V3C2 (P4/mbm)

This crystal was built from Nb3B2 (P4/mbm) by replacing B by C, then replacing Nb by V.

The geometry is from r2SCAN (our DFT code, 500 eV cutoff) under symmetry constraints. Single-point runs followed with RPA@r2SCAN (VASP). Values from the hybrid HSE06 (our DFT code) and the machine-learned potential PET-MAD-S 1.6 follow a separate relaxation.

Computing times, on virtual CPUs of a shared AMD EPYC server
Method | k-points | One run
r2SCAN (our DFT code) | 5×5×9 | 17 s on 1 CPU
r2SCAN (VASP) | 5×5×9 | not given
r2SCAN-L (VASP) | 5×5×9 | not given
LAK (VASP) | 5×5×9 | not given
HSE06 (our DFT code) | 5×5×9 | 59 s on 2 CPUs
RPA@r2SCAN (VASP) | n/a | not given
PET-MAD-S 1.6 | n/a | under 1 s on 1 CPU
One run is the wall time to compute the 10-atom cell from scratch, at fixed geometry with those k-points, plus any analysis of its bands, orbitals and charges, which differs between methods. The RPA's time for a cell covers about twenty starts of its program, on the primitive cell and several k-meshes, which count as one run.

The formation energy's elemental references include diamond-cubic C. The RPA's numerical error is about 5 meV per atom in a crystal with a clear gap and 15 in one without, or at times three times that, so it doesn't resolve smaller differences. HSE06 tends to make a metal's bands too wide and its moments too large, so a GGA is often nearer to measurement. The density of states is a broadened average over interpolated bands, and can be 20% or more from the value at the Fermi level itself.

data_V3C2
_symmetry_space_group_name_H-M 'P4/mbm'
_symmetry_Int_Tables_number 127
_cell_length_a 5.621
_cell_length_b 5.621
_cell_length_c 2.919
_cell_angle_alpha 90
_cell_angle_beta 90
_cell_angle_gamma 90
loop_
_atom_site_label
_atom_site_fract_x
_atom_site_fract_y
_atom_site_fract_z
C1 0.1494 0.3506 0
V1 0 0 0
V2 0.3449 0.1551 0.5

At 0 K, PBEsol in our DFT code finds no imaginary vibration at the zone centre.

Property | r2SCAN | HSE06 | RPA@r2SCAN | PET-MAD-S 1.6
Formation energy (eV/atom) | −0.478 | −0.517 | −0.394 | −0.487
Volume per atom (Å³) | 9.22 | 9.01 | n/a | 9.14
Bulk modulus (GPa) | 301 | 325 | n/a | 246
Density of states within 0.4 eV of E_F (states/eV per atom) | 0.48 | 0.36 | n/a | n/a
Shear modulus (GPa) | 182 | 192 | n/a | 184
Debye temperature from elasticity (K) | 843 | 862 | n/a | 841

It has no band gap in r2SCAN, and the states at the Fermi level are mainly V d. It has none in HSE06 either.